Relaxed structures: AuCu3

In AuCu3, a fraction x of the Au atoms was replaced by Pt. Every composition used one cell of 8 atoms with 2 of these sites, and the atoms and the lattice relaxed.

PtAuCu6 (Fm-3m), relaxed in PBE (GPAW):
{"group": "Fm-3m", "cell": {"a": 7.526}, "sites": [["Au", "4b", 0, 0, 0.5], ["Cu", "24d", 0, 0.25, 0.25], ["Pt", "4a", 0, 0, 0]]}

PtAuCu6 (Fm-3m), relaxed in LDA (SIESTA):
{"group": "Fm-3m", "cell": {"a": 7.297}, "sites": [["Au", "4b", 0, 0, 0.5], ["Cu", "24d", 0, 0.25, 0.25], ["Pt", "4a", 0, 0, 0]]}
